Crystal record: NbNiNO (P4/nmm)

The starting structure is a calculated one from the Open Quantum Materials Database.

How was it computed?
Our DFT code relaxed the cell in r2SCAN, with our DFT code's soft PAW datasets, plane waves to 500 eV, Gaussian smearing of 0.1 eV. A copy was also relaxed with the hybrid HSE06 (our DFT code).

Computing times, on virtual CPUs of a shared AMD EPYC server
Method | k-points | One run
r2SCAN (our DFT code) | 11×11×5 | 31 s on 1 CPU
r2SCAN (VASP) | 11×11×5 | not given
r2SCAN (our DFT code, second run) | 11×11×5 | 17 s on 1 CPU
HSE06 (our DFT code) | 10×10×5 | 47 s on 4 CPUs
RPA@r2SCAN (VASP) | n/a | not given
One run is the wall time to compute the 8-atom cell from scratch, at fixed geometry with those k-points, plus any analysis of its bands, orbitals and charges, which differs between methods. The RPA's time for a cell covers about twenty starts of its program, on the primitive cell and several k-meshes, which count as one run.

A machine-learned potential finds that this structure, once disturbed, distorts and gains at least 1111 meV per atom. The properties listed below are for a state with no moment on Ni. HSE06 tends to make a metal's bands too wide and its moments too large, so a GGA is often nearer to measurement. The density of states is a broadened average over interpolated bands, and can be 20% or more from the value at the Fermi level itself.

Where are the atoms?
The crystal is tetragonal (P4/nmm). Its primitive cell in JSON:
{"lattice_angstrom": [[3.2484, 0.0, 0.0], [0.0, 3.2484, 0.0], [0.0, 0.0, 7.1097]], "species": ["N", "N", "O", "O", "Ni", "Ni", "Nb", "Nb"], "fractional": [[0.5, 0.0, 0.7991], [0.0, 0.5, 0.2009], [0.0, 0.0, 0.5], [0.5, 0.5, 0.5], [0.0, 0.0, 0.0], [0.5, 0.5, 0.0], [0.5, 0.0, 0.3102], [0.0, 0.5, 0.6898]]}

What does the calculation predict?
Property | r2SCAN | HSE06
Formation energy (eV/atom) | −0.834 | −0.699
Volume per atom (Å³) | 9.38 | 9.16
Density of states at E_F (states/eV per atom) | 0.43 | 0.09
Highest phonon at Γ (cm⁻¹) | n/a | 739

It has no band gap in r2SCAN, and the states at the Fermi level are mainly Ni d and Nb d. It has none in HSE06 either. LDA in the program VASP disagrees on the formation energy, giving −1.130 eV/atom. The machine-learned potential MACE-MPA-0 has no result, as its cell changes shape by over a third as it relaxes. PBEsol+DMFT in the program w2dynamics has no result, as it moved more charge than its fixed density allows.

What is known of its stability?
At 0 K, PBEsol in our DFT code finds it unstable, with imaginary vibration at the zone centre (down to 279i cm⁻¹). The RPA's numerical error is about 5 meV per atom in a crystal with a clear gap and 15 in one without, or at times three times that, so it doesn't resolve smaller differences. Its formation energies count from magnetic elements whose own energies can be 0.1 to 0.2 eV per atom off. In RPA@r2SCAN (VASP), at the r2SCAN geometry, this crystal's formation energy from the elements is −0.757 eV/atom.